Trigonal Ti2SnCN2 from first principles

The starting structure is that of TiN (Fm-3m), with 1/3 of the N replaced by C and 1/3 of the Ti replaced by Sn in one ordered arrangement.

The geometry is from PBEsol (VASP, 520 eV cutoff) under symmetry constraints. Values from the machine-learned potential MACE-MPA-0 follow a separate relaxation.

Computing times, on virtual CPUs of a shared server
Method | k-points | One run
PBEsol (VASP) | 14×14×5 | 2.2 min on 1 CPU
r2SCAN (VASP) | 14×14×5 | 4.9 min on 2 CPUs
MACE-MPA-0 | n/a | under 1 s on 1 CPU
One run is the wall time to compute the 6-atom cell from scratch, at fixed geometry with those k-points, plus any analysis of its bands, orbitals and charges, which differs between methods.

The density of states is a broadened average over interpolated bands, and can be 20% or more from the value at the Fermi level itself. The formation energy's elemental references include diamond-cubic C.

Property | PBEsol | MACE-MPA-0
Formation energy (eV/atom) | −0.731 | −0.592
Volume per atom (Å³) | 10.65 | 11.01
Bulk modulus (GPa) | n/a | 199
Density of states at E_F (states/eV per atom) | 0.24 | n/a

It has no band gap in PBEsol, and the states at the Fermi level are mainly Ti d.

At 0 K, MACE-MPA-0 finds no imaginary vibration in a supercell of 24 atoms.

The crystal is trigonal (P3m1). Its primitive cell in extended XYZ format, in Å:
6
Lattice="1.5474 -2.6801 0 -3.0948 0 0 0 0 -7.7007" pbc="T T T"
C 0 -1.787 -6.516
N -1.547 -0.893 -1.296
N 0 0 -3.685
Ti 0 0 -0.139
Ti 0 -1.787 -2.409
Sn -1.547 -0.893 -5.207